Computed properties of CuCo2Pt3 (P4/mmm)

This crystal was built from FeCo2Pt3 (P4/mmm; itself made from CoPt by substitution) by replacing Fe by Cu.

How was it computed?
VASP relaxed the cell in PBEsol, with PBE PAW potentials (Co, Cu, Pt), a 500 eV cutoff, Gaussian smearing of 0.1 eV. A copy was also relaxed with the machine-learned potential PET-OMat-S.

Computing times, on virtual CPUs of a shared server
Method | k-points | One run
PBEsol (VASP) | 13×13×3 | 2.3 min on 2 CPUs
PET-OMat-S | n/a | under 1 s on 1 CPU
One run is the wall time to compute the 6-atom cell from scratch, at fixed geometry with those k-points, plus any analysis of its bands, orbitals and charges, which differs between methods.

The density of states is a broadened average over interpolated bands, and can be 20% or more from the value at the Fermi level itself. Bulk CuCo2Pt3 was computed with parallel spins. At its relaxed geometry under PBEsol, one antiparallel start ends about 190 meV per magnetic atom higher, and no other order was tried.

Where are the atoms?
data_CuCo2Pt3
_symmetry_space_group_name_H-M 'P4/mmm'
_symmetry_Int_Tables_number 123
_cell_length_a 2.683
_cell_length_b 2.683
_cell_length_c 10.875
_cell_angle_alpha 90
_cell_angle_beta 90
_cell_angle_gamma 90
loop_
_atom_site_label
_atom_site_fract_x
_atom_site_fract_y
_atom_site_fract_z
Cu1 0 0 0
Co1 0 0 0.332
Pt1 0.5 0.5 0.1705
Pt2 0.5 0.5 0.5

What does the calculation predict?
Property | Method and value
Formation energy (eV/atom) | PBEsol gives −0.103, PET-OMat-S gives −0.117
Spin moment per atom (μB) | PBEsol gives 0.79
Volume per atom (Å³) | PBEsol gives 13.05, PET-OMat-S gives 13.59
Bulk modulus (GPa) | PET-OMat-S gives 181
Density of states at E_F (states/eV per atom) | PBEsol gives 0.89

It has no band gap in PBEsol, and the states at the Fermi level are mainly Co d and Pt d.

What is known of its stability?
At 0 K, PET-OMat-S finds no imaginary vibration at the zone centre.